Relaxed structures: Pt3Te2

Biaxial strain was applied to a sheet of Pt3Te2 in its plane. Positive strain is tensile. Only the atoms relaxed in the strained cells.

A sheet of Pt3Te2, relaxed in PBE (VASP):
5
Lattice="3.5885 0 0 0 3.5885 0 0 0 18.1777" pbc="T T F"
Te 1.794 1.794 6.498
Pt 0 0 7.584
Pt 1.794 1.794 9.089
Pt 0 0 10.593
Te 1.794 1.794 11.679

A sheet of Pt3Te2, -2% biaxial strain in its plane, relaxed in PBE (VASP):
5
Lattice="3.5167 0 0 0 3.5167 0 0 0 18.1777" pbc="T T F"
Te 1.758 1.758 6.455
Pt 0 0 7.573
Pt 1.758 1.758 9.089
Pt 0 0 10.605
Te 1.758 1.758 11.723

A sheet of Pt3Te2, -1% biaxial strain in its plane, relaxed in PBE (VASP):
5
Lattice="3.5526 0 0 0 3.5526 0 0 0 18.1777" pbc="T T F"
Te 1.776 1.776 6.479
Pt 0 0 7.577
Pt 1.776 1.776 9.089
Pt 0 0 10.6
Te 1.776 1.776 11.699

A sheet of Pt3Te2, +1% biaxial strain in its plane, relaxed in PBE (VASP):
5
Lattice="3.6243 0 0 0 3.6243 0 0 0 18.1777" pbc="T T F"
Te 1.812 1.812 6.515
Pt 0 0 7.59
Pt 1.812 1.812 9.089
Pt 0 0 10.588
Te 1.812 1.812 11.662

A sheet of Pt3Te2, +2% biaxial strain in its plane, relaxed in PBE (VASP):
5
Lattice="3.6602 0 0 0 3.6602 0 0 0 18.1777" pbc="T T F"
Te 1.83 1.83 6.531
Pt 0 0 7.591
Pt 1.83 1.83 9.089
Pt 0 0 10.587
Te 1.83 1.83 11.647
